Computed properties of Zr6AuGa (Pm-3)

Zr6AuGa was modelled from Zr6AgGa (Pm-3) by replacing Ag by Au.

r2SCAN: meta-GGA DFT (our DFT code), gave the structure
HSE06: hybrid DFT (our DFT code), at the r2SCAN geometry
PBEsol: plane-wave DFT (our DFT code), relaxed for itself
SevenNet-l3i5: machine-learned potential, relaxed for itself

Computing times, on virtual CPUs of a shared AMD EPYC server
Method | k-points | One run
r2SCAN (our DFT code) | 7×7×7 | 48 s on 1 CPU
PBEsol (our DFT code) | 7×7×7 | 17 s on 1 CPU
TM (VASP) | 7×7×7 | not given
rSCAN (GPAW) | 7×7×7 | not given
HSE06 (our DFT code) | 6×6×6 | 33 s on 6 CPUs
SevenNet-l3i5 | n/a | under 1 s on 1 CPU
One run is the wall time to compute the 8-atom cell from scratch, at fixed geometry with those k-points, plus any analysis of its bands, orbitals and charges, which differs between methods.

The resistivity is only the part that phonons cause in a perfect, ordered crystal, by the Boltzmann equation with harmonic phonons and no thermal expansion. In tests, half of 74 compounds measured 1.1 to 2 times r2SCAN's value, or 1.2 to 2.1 times PBEsol's, in part from their defects. A quarter measured more, carbides often several times as much, and a few about a third less than was computed. Spin-orbit coupling is left out, and can matter with Au: in tests with Ta, W, Re, Ir and Pt, leaving it out put the resistivity 4 to 36% low. HSE06 tends to make a metal's bands too wide and its moments too large, so a GGA is often nearer to measurement. The density of states is a broadened average over interpolated bands, and can be 20% or more from the value at the Fermi level itself.

The crystal is cubic, Pm-3 (No. 200), with a = 5.496 Å. Its sites are Ga 1b (1/2, 1/2, 1/2); Zr 6f (0, 1/2, 0.248); Au 1a (0, 0, 0).

At 0 K, r2SCAN finds no imaginary vibration in a supercell of 64 atoms.

Property | r2SCAN | HSE06 | PBEsol | SevenNet-l3i5
Formation energy (eV/atom) | −0.378 | n/a | −0.395 | −0.297
Volume per atom (Å³) | 20.75 | n/a | 20.04 | 21.18
Resistivity from phonons at 300 K (mean over directions), in μΩ cm | 54.7 | n/a | 45.1 | n/a
Bulk modulus (GPa) | n/a | n/a | 120 | 101
Density of states at E_F (states/eV per atom) | 0.88 | 0.80 | 0.89 | n/a
Shear modulus (GPa) | n/a | n/a | 62 | 29

It has no band gap in r2SCAN, and the states at the Fermi level are mainly Zr d. It has none in HSE06 either.